Relaxed structures: Ag2HgSiS2Se2

In Ag2HgSiS2Se2, one S atom in 8 was replaced by O, Cl or Br. All runs used one cell of 32 atoms, in which the atoms and the lattice relaxed.

Ag2HgSiS2Se2 (C2), relaxed in r2SCAN:
{"group": "C2", "cell": {"a": 12.998, "b": 5.688, "c": 5.726, "beta": 115.42}, "sites": [["Ag", "4c", 0.2471, 0.9763, 0.2928], ["Hg", "2a", 0, 0.5438, 0], ["S", "4c", 0.1044, 0.2253, 0.3724], ["Se", "4c", 0.1255, 0.7896, 0.8261], ["Si", "2b", 0, 0.0241, 0.5]]}

Ag2HgSiS2Se2 (C2), relaxed in r2SCAN+rVV10:
{"group": "C2", "cell": {"a": 12.825, "b": 5.636, "c": 5.712, "beta": 115.48}, "sites": [["Ag", "4c", 0.2434, 0.9587, 0.2952], ["Hg", "2a", 0, 0.5677, 0], ["S", "4c", 0.102, 0.2286, 0.3606], ["Se", "4c", 0.1295, 0.7892, 0.8193], ["Si", "2b", 0, 0.0296, 0.5]]}

Ag2HgSiS2Se2 (C2), relaxed in HSE06:
{"group": "C2", "cell": {"a": 13.146, "b": 5.697, "c": 5.704, "beta": 115.02}, "sites": [["Ag", "4c", 0.2495, 0.9922, 0.2837], ["Hg", "2a", 0, 0.5185, 0], ["S", "4c", 0.1064, 0.2245, 0.3829], ["Se", "4c", 0.1201, 0.7892, 0.8315], ["Si", "2b", 0, 0.02, 0.5]]}

Ag2HgSiS2Se2 (C2), relaxed in HISS:
{"group": "C2", "cell": {"a": 13.156, "b": 5.653, "c": 5.659, "beta": 114.78}, "sites": [["Ag", "4c", 0.2499, 0.9944, 0.2827], ["Hg", "2a", 0, 0.5144, 0], ["S", "4c", 0.1059, 0.2247, 0.3831], ["Se", "4c", 0.1186, 0.7892, 0.8317], ["Si", "2b", 0, 0.0194, 0.5]]}

O substituting for S in Ag2HgSiS2Se2 (C2), 1 in 8, relaxed in r2SCAN:
32
Lattice="2.5017 5.7051 -5.1837 -2.4619 5.6169 5.1054 12.8147 0.0447 0.0271" pbc="T T T"
Ag 4.841 5.426 -3.656
S 2.877 6.967 -3.313
O 9.05 3.987 -3.117
Si 7.827 3.097 -2.619
Si 1.26 5.799 -2.588
Ag 10.295 5.498 -1.995
S 6.063 4.118 -1.926
S 12.352 6.923 -1.919
Ag 4.012 8.321 -1.557
Ag 4.034 2.687 -1.368
Se 2.032 10.11 -1.012
Se 8.614 1.729 -0.915
Se 2.101 4.521 -0.863
Se 8.58 7.339 -0.877
Hg 6.433 0.579 -0.185
Hg 12.795 3.167 -0.069
Hg 6.442 5.959 -0.113
Hg 12.825 8.735 -0.025
Se 10.766 4.619 0.758
Se 4.442 7.329 0.873
Se 10.75 10.083 0.915
Se 4.364 1.547 1.009
Ag 8.994 2.8 1.549
Ag 8.616 8.538 1.538
Ag 2.533 5.545 1.599
S 6.847 4.105 1.876
S 0.455 6.946 1.933
Si 11.566 5.845 2.529
Si 5.242 2.966 2.632
S 9.88 6.983 3.165
S 3.563 4.08 3.341
Ag 7.999 5.38 3.677

O substituting for S in Ag2HgSiS2Se2 (C2), 1 in 8, relaxed in PBEsol:
32
Lattice="2.4938 5.6743 -5.1626 -2.4462 5.5787 5.0799 12.5817 0.0535 -0.056" pbc="T T T"
Ag 4.78 5.395 -3.708
S 2.89 6.942 -3.309
O 8.945 3.986 -3.156
Si 7.717 3.09 -2.646
Si 1.261 5.775 -2.575
S 5.937 4.119 -1.97
Ag 10.127 5.466 -1.976
S 12.113 6.913 -1.994
Ag 3.965 8.253 -1.547
Ag 4.002 2.673 -1.361
Se 2.031 10.02 -1.017
Se 8.476 1.722 -0.929
Se 2.105 4.485 -0.852
Se 8.46 7.308 -0.909
Hg 6.284 0.556 -0.294
Hg 6.343 5.917 -0.161
Hg 12.586 3.139 -0.142
Hg 12.58 8.687 -0.115
Se 10.552 4.59 0.652
Se 4.344 7.272 0.827
Se 10.518 10.021 0.828
Se 4.255 1.523 0.955
Ag 8.831 2.803 1.467
Ag 2.463 5.538 1.54
Ag 8.475 8.45 1.48
S 6.745 4.11 1.81
S 0.46 6.939 1.926
Si 11.343 5.82 2.433
Si 5.135 2.958 2.564
S 9.642 6.943 3.094
S 3.43 4.067 3.255
Ag 7.81 5.356 3.626

O substituting for S in Ag2HgSiS2Se2 (C2), 1 in 8, relaxed in r2SCAN+rVV10:
32
Lattice="2.4814 5.6272 -5.1418 -2.455 5.5861 5.1084 12.6492 0.0295 -0.0188" pbc="T T T"
Ag 4.746 5.214 -3.676
S 2.865 6.861 -3.335
O 8.913 3.95 -3.195
Si 7.7 3.07 -2.649
Si 1.248 5.75 -2.533
Ag 10.192 5.463 -2.205
S 5.986 4.085 -1.866
S 12.198 6.87 -1.889
Ag 4.043 8.2 -1.631
Ag 3.995 2.612 -1.349
Se 8.567 1.66 -1.012
Se 2.035 9.958 -1.032
Se 8.529 7.232 -0.885
Se 2.111 4.483 -0.816
Hg 6.395 0.737 -0.062
Hg 12.606 3.195 -0.077
Hg 6.354 5.99 -0.06
Hg 12.631 8.728 -0.001
Se 10.562 4.618 0.698
Se 4.29 7.279 0.868
Se 4.244 1.528 1.049
Se 10.525 9.961 0.981
Ag 8.873 2.699 1.443
Ag 8.415 8.33 1.546
Ag 2.468 5.435 1.682
S 6.762 4.059 1.815
S 0.438 6.904 1.93
Si 11.382 5.801 2.484
Si 5.154 2.967 2.639
S 9.716 6.91 3.199
S 3.552 4.092 3.444
Ag 7.939 5.188 3.668

O substituting for S in Ag2HgSiS2Se2 (C2), 1 in 8, relaxed in HSE06:
32
Lattice="2.4849 5.7404 -5.1841 -2.4556 5.6411 5.0893 12.9587 0.0332 0.125" pbc="T T T"
Ag 4.966 5.593 -3.66
S 2.892 6.999 -3.225
O 9.179 3.988 -2.97
Si 1.246 5.806 -2.596
Si 7.935 3.106 -2.545
S 6.137 4.145 -1.948
S 12.471 6.932 -1.874
Ag 10.323 5.54 -1.667
Ag 4.031 2.808 -1.374
Ag 3.935 8.467 -1.434
Se 1.94 10.178 -0.952
Se 2.025 4.51 -0.866
Se 8.612 1.745 -0.801
Se 8.562 7.396 -0.828
Hg 6.458 0.429 -0.303
Hg 6.499 5.859 -0.074
Hg 12.949 2.999 0.063
Hg 12.933 8.619 0.066
Se 10.972 4.557 0.871
Se 4.596 7.376 0.894
Se 10.941 10.14 0.942
Se 4.502 1.584 0.96
Ag 2.621 5.656 1.478
Ag 8.781 8.663 1.527
Ag 9.099 2.834 1.624
S 6.944 4.141 1.981
S 0.472 6.95 1.96
Si 5.323 2.959 2.632
Si 11.722 5.826 2.63
S 3.586 4.073 3.234
S 10.034 7.011 3.175
Ag 8.056 5.543 3.772

O substituting for S in Ag2HgSiS2Se2 (C2), 1 in 8, relaxed in HISS:
32
Lattice="2.4631 5.6865 -5.1293 -2.4392 5.6076 5.0544 12.9704 0.0272 0.1782" pbc="T T T"
Ag 4.965 5.561 -3.619
S 2.872 6.938 -3.176
O 9.158 3.956 -2.917
Si 1.229 5.752 -2.563
Si 7.92 3.077 -2.496
S 6.14 4.115 -1.903
S 12.478 6.869 -1.798
Ag 10.312 5.49 -1.623
Ag 3.918 8.416 -1.391
Ag 4.02 2.802 -1.346
Se 1.906 10.094 -0.918
Se 8.592 1.728 -0.76
Se 1.997 4.465 -0.843
Se 8.548 7.326 -0.768
Hg 6.507 5.784 -0.016
Hg 12.954 2.939 0.134
Hg 12.937 8.517 0.143
Se 11.006 4.524 0.915
Se 4.619 7.318 0.918
Se 4.54 1.574 0.976
Se 10.97 10.057 0.998
Ag 2.633 5.619 1.474
Ag 9.119 2.82 1.643
Ag 8.776 8.632 1.561
S 6.956 4.11 2.014
S 0.476 6.896 1.965
Si 5.341 2.93 2.648
Si 11.739 5.778 2.67
S 3.615 4.043 3.236
S 10.068 6.968 3.199
Ag 8.073 5.53 3.793
Hg 4.034 5.987 4.801

Cl substituting for S in Ag2HgSiS2Se2 (C2), 1 in 8, relaxed in r2SCAN:
32
Lattice="2.5922 5.8981 -5.2901 -2.529 5.8377 5.2554 12.8394 0.0742 -0.1589" pbc="T T T"
Ag 5.074 5.76 -3.761
Cl 9.255 4.235 -3.276
S 3.018 7.156 -3.32
Si 7.648 3.017 -2.67
Si 1.34 6.032 -2.641
S 12.577 7.39 -2.227
S 6.017 4.213 -2.046
Ag 3.936 2.815 -1.56
Ag 3.963 8.705 -1.615
Ag 10.643 6.359 -1.145
Se 8.481 1.707 -1.032
Se 8.327 7.521 -1.002
Se 2.07 4.671 -0.943
Se 2.158 10.551 -0.932
Hg 0.08 3.108 -0.001
Hg 6.321 5.927 0.017
Hg 0.081 9.095 -0.02
Se 10.858 10.668 0.703
Se 10.866 4.662 0.794
Se 4.388 7.619 0.813
Se 4.289 1.753 0.887
Ag 9.406 8.55 1.102
Ag 8.875 2.888 1.278
Ag 2.492 5.804 1.446
S 0.414 7.166 1.941
S 6.823 4.188 1.978
Si 5.128 3.047 2.578
Si -1.204 5.968 2.638
S 9.96 7.211 3.113
S 3.429 4.194 3.159
Ag 7.909 5.831 3.542
Hg 3.557 6.282 4.706

Cl substituting for S in Ag2HgSiS2Se2 (C2), 1 in 8, relaxed in PBEsol:
32
Lattice="2.5724 5.8547 -5.2563 -2.5136 5.7988 5.2245 12.6372 0.0699 -0.2134" pbc="T T T"
Ag 4.994 5.726 -3.766
Cl 9.128 4.223 -3.3
S 3.014 7.128 -3.285
Si 7.531 3.002 -2.695
Si 1.333 5.982 -2.619
S 12.353 7.349 -2.285
S 5.878 4.193 -2.071
Ag 3.896 8.658 -1.588
Ag 3.883 2.788 -1.521
Ag 10.501 6.352 -1.124
Se 8.356 1.699 -1.031
Se 8.205 7.462 -1
Se 2.052 4.617 -0.91
Se 2.123 10.449 -0.893
Hg 0.079 3.039 -0.01
Hg 6.215 5.861 -0.038
Hg 0.063 8.957 -0.01
Se 10.683 10.59 0.616
Se 10.695 4.61 0.715
Se 4.213 1.703 0.85
Se 4.294 7.54 0.76
Ag 9.314 8.487 1.046
Ag 8.733 2.904 1.221
Ag 2.448 5.772 1.42
S 6.739 4.189 1.928
S 0.435 7.129 1.95
Si 5.042 3.03 2.531
Si -1.194 5.916 2.632
S 9.754 7.162 3.039
S 3.323 4.169 3.108
Ag 7.737 5.813 3.494
Hg 3.475 6.254 4.594

Cl substituting for S in Ag2HgSiS2Se2 (C2), 1 in 8, relaxed in r2SCAN+rVV10:
32
Lattice="2.5507 5.8325 -5.2565 -2.523 5.8203 5.2583 12.6176 0.0355 -0.2082" pbc="T T T"
Ag 4.989 5.609 -3.727
S 2.957 7.056 -3.372
Cl 9.153 4.232 -3.333
Si 7.555 3.004 -2.689
Si 1.289 5.99 -2.603
S 12.353 7.323 -2.179
S 5.965 4.188 -1.971
Ag 3.89 8.599 -1.707
Ag 3.916 2.74 -1.636
Ag 10.473 6.123 -1.222
Se 8.444 1.639 -1.133
Se 8.205 7.4 -1.047
Se 2.083 4.617 -0.938
Se 2.153 10.465 -0.921
Hg 5.968 0.565 -0.559
Hg 0.05 3.199 0.035
Hg 0.022 9.176 0.035
Hg 6.2 5.974 0.098
Se 10.58 4.567 0.814
Se 4.243 7.625 0.797
Se 10.516 10.538 0.759
Se 4.114 1.784 0.883
Ag 9.05 8.405 1.15
Ag 8.62 2.661 1.228
Ag 2.441 5.72 1.46
S 6.704 4.129 1.908
S 0.381 7.13 1.869
Si 4.992 3.037 2.562
Si -1.211 5.962 2.646
S 9.765 7.158 3.146
S 3.366 4.217 3.235
Ag 7.837 5.628 3.524

Cl substituting for S in Ag2HgSiS2Se2 (C2), 1 in 8, relaxed in HSE06:
32
Lattice="2.6015 5.8858 -5.2683 -2.517 5.8085 5.2252 13.0732 0.0966 -0.0413" pbc="T T T"
Ag 5.162 5.816 -3.75
S 3.043 7.15 -3.257
Cl 9.318 4.217 -3.204
Si 7.712 3.008 -2.613
Si 1.35 6.005 -2.639
S 12.802 7.383 -2.142
S 6.085 4.217 -2.013
Ag 3.96 2.871 -1.47
Ag 4.037 8.718 -1.53
Ag 10.82 6.382 -1.07
Se 8.557 1.742 -0.941
Se 2.018 4.641 -0.917
Se 8.485 7.527 -0.915
Se 2.148 10.507 -0.914
Hg 0.06 3.016 0.002
Hg 0.141 8.96 -0.012
Hg 6.519 5.884 0.064
Se 4.528 7.55 0.843
Se 11.176 10.637 0.769
Se 4.468 1.726 0.918
Se 11.128 4.677 0.869
Ag 9.643 8.579 1.161
Ag 9.086 2.968 1.349
Ag 2.563 5.811 1.427
S 0.446 7.138 1.986
S 6.965 4.202 2.056
Si 5.273 3.036 2.616
Si -1.198 5.934 2.624
S 3.543 4.166 3.153
S 10.179 7.198 3.176
Ag 8.043 5.887 3.655
Hg 3.725 6.201 4.717

Br substituting for S in Ag2HgSiS2Se2 (C2), 1 in 8, relaxed in r2SCAN:
32
Lattice="2.588 5.8876 -5.2885 -2.54 5.8529 5.2745 12.8372 0.0568 -0.1682" pbc="T T T"
Ag 5.069 5.742 -3.76
Br 9.404 4.29 -3.284
S 3.016 7.147 -3.308
Si 7.617 2.977 -2.649
Si 1.332 6.025 -2.642
S 12.568 7.362 -2.225
S 6.018 4.212 -2.032
Ag 3.929 2.82 -1.58
Ag 3.946 8.706 -1.605
Ag 10.626 6.281 -1.192
Se 8.444 1.664 -1.016
Se 8.339 7.527 -1.001
Se 2.058 4.659 -0.945
Se 2.148 10.551 -0.913
Hg 0.067 3.105 0.017
Hg 6.354 5.951 0.04
Hg 0.075 9.086 -0.003
Se 10.856 10.654 0.708
Se 10.851 4.647 0.804
Se 4.382 7.62 0.825
Se 4.262 1.775 0.888
Ag 9.355 8.568 1.143
Ag 8.86 2.865 1.279
Ag 2.475 5.804 1.428
S 6.82 4.19 1.981
S 0.404 7.167 1.953
Si 5.117 3.055 2.58
Si -1.219 5.975 2.653
S 9.951 7.203 3.126
S 3.415 4.202 3.152
Ag 7.886 5.842 3.556
Hg 3.48 6.263 4.733

Br substituting for S in Ag2HgSiS2Se2 (C2), 1 in 8, relaxed in PBEsol:
32
Lattice="2.5722 5.851 -5.2606 -2.5255 5.8094 5.2381 12.6106 0.0559 -0.2404" pbc="T T T"
Ag 4.981 5.719 -3.782
Br 9.275 4.298 -3.33
S 3.009 7.126 -3.279
Si 7.495 2.97 -2.686
Si 1.326 5.975 -2.624
S 12.31 7.303 -2.291
S 5.876 4.203 -2.074
Ag 3.878 8.667 -1.587
Ag 3.878 2.8 -1.54
Ag 10.425 6.181 -1.285
Se 8.334 1.681 -1.025
Se 8.228 7.49 -1.008
Se 2.045 4.61 -0.914
Se 2.107 10.457 -0.897
Hg 0.071 3.037 -0.002
Hg 6.259 5.902 -0.047
Hg 0.068 8.944 -0.008
Se 10.663 10.561 0.603
Se 10.656 4.594 0.696
Se 4.186 1.715 0.838
Se 4.288 7.54 0.758
Ag 9.148 8.569 1.126
Ag 8.707 2.888 1.236
Ag 2.43 5.776 1.402
S 6.715 4.194 1.909
S 0.422 7.134 1.953
Si 5.019 3.035 2.52
Si -1.215 5.928 2.63
S 9.711 7.154 3.027
S 3.302 4.178 3.096
Ag 7.698 5.801 3.5
Hg 3.433 6.24 4.62

Br substituting for S in Ag2HgSiS2Se2 (C2), 1 in 8, relaxed in r2SCAN+rVV10:
32
Lattice="2.5514 5.8127 -5.2394 -2.5361 5.8428 5.2814 12.6593 0.0205 -0.2044" pbc="T T T"
Ag 5.001 5.592 -3.712
Br 9.306 4.263 -3.323
S 2.973 7.047 -3.329
Si 7.528 2.948 -2.64
Si 1.288 5.975 -2.6
S 12.399 7.289 -2.154
S 5.975 4.183 -1.942
Ag 3.884 8.596 -1.657
Ag 3.922 2.739 -1.649
Ag 10.494 6.072 -1.247
Se 8.387 1.582 -1.074
Se 8.243 7.402 -1.009
Se 2.071 4.585 -0.944
Se 2.152 10.461 -0.875
Hg 0.042 3.192 0.08
Hg 6.248 5.994 0.144
Hg 0.035 9.144 0.075
Se 10.613 4.566 0.84
Se 4.248 7.612 0.838
Se 10.588 10.55 0.754
Se 4.104 1.815 0.901
Ag 9.11 8.433 1.179
Ag 8.654 2.669 1.25
Ag 2.429 5.698 1.43
S 6.729 4.133 1.936
S 0.388 7.122 1.897
Si 5.01 3.046 2.582
Si -1.223 5.971 2.671
S 3.364 4.219 3.226
S 9.81 7.169 3.172
Ag 7.819 5.721 3.508
Hg 3.334 6.347 4.724

Br substituting for S in Ag2HgSiS2Se2 (C2), 1 in 8, relaxed in HSE06:
32
Lattice="2.6018 5.896 -5.2827 -2.5198 5.8077 5.2255 13.0581 0.0936 -0.0524" pbc="T T T"
Ag 5.154 5.821 -3.768
S 3.037 7.158 -3.27
Br 9.468 4.281 -3.221
Si 1.346 6.01 -2.654
Si 7.672 2.987 -2.615
S 12.78 7.378 -2.162
S 6.079 4.231 -2.024
Ag 3.952 2.893 -1.488
Ag 4.027 8.731 -1.544
Ag 10.789 6.338 -1.132
Se 8.525 1.726 -0.942
Se 2.005 4.644 -0.93
Se 8.483 7.551 -0.944
Se 2.136 10.517 -0.933
Hg 0.05 3.012 -0.001
Hg 0.141 8.953 -0.021
Hg 6.564 5.905 0.076
Se 11.163 10.63 0.746
Se 11.106 4.677 0.85
Se 4.52 7.553 0.823
Se 4.45 1.731 0.897
Ag 9.572 8.616 1.177
Ag 9.08 2.961 1.345
Ag 2.556 5.816 1.406
S 6.955 4.2 2.047
S 0.44 7.138 1.981
Si 5.26 3.039 2.602
Si -1.207 5.936 2.618
S 3.527 4.173 3.136
S 10.154 7.197 3.158
Ag 8.027 5.882 3.659
Hg 3.721 6.167 4.757
